Tetragonal Na2Zn2BiAs from first principles

This crystal was derived from NaCdAs (F-43m) by replacing 50% of the As by P in an ordered pattern, then replacing Cd by Zn, then replacing P by Bi.

The geometry is from PBEsol (GPAW, 550 eV cutoff) under symmetry constraints. Values from the hybrid HSE06 (VASP), the machine-learned potential SevenNet-l3i5 and r2SCAN (GPAW) follow a separate relaxation.

Computing times, on virtual CPUs of a shared Intel Xeon server
Method | k-points | One run
PBEsol (GPAW) | 6×6×5 | 3 min on 2 CPUs
r2SCAN (GPAW) | 6×6×5 | 4.3 min on 4 CPUs
MS1 (VASP) | 6×6×5 | not given
HSE06 (VASP) | 4×4×3 | not given
SevenNet-l3i5 | n/a | under 1 s on 1 CPU
One run is the wall time to compute the 6-atom cell from scratch, at fixed geometry with those k-points, plus any analysis of its bands, orbitals and charges, which differs between methods. Semilocal runs correct the energies, forces and stresses of HSE06 (VASP) for a coarse k-mesh, and a single run's time leaves them out.

A machine-learned potential finds that this structure, once disturbed, distorts and gains at least 63 meV per atom.

Formation energy (eV/atom): PBEsol gives −0.129, HSE06 gives −0.245, SevenNet-l3i5 gives −0.185, r2SCAN gives −0.255
Volume per atom (Å³): PBEsol gives 23.22, HSE06 gives 23.76, SevenNet-l3i5 gives 24.50, r2SCAN gives 23.53
Highest TO phonon at Γ (cm⁻¹): PBEsol gives 232, SevenNet-l3i5 gives 180, r2SCAN gives 234

It has no band gap in PBEsol. It has none in HSE06 either. The hybrid SCAN0 in the program VASP has no result, as it failed a test of convergence.

At 0 K, PBEsol finds it unstable against strain.

{"space_group": "P-4m2 (No. 115)", "abc_angstrom": [4.603, 4.603, 6.576], "angles": [90, 90, 90], "sites": [["Na", "2g", 0, 0.5, 0.2732], ["As", "1c", 0.5, 0.5, 0.5], ["Bi", "1a", 0, 0, 0], ["Zn", "2g", 0.5, 0, 0.2604]]}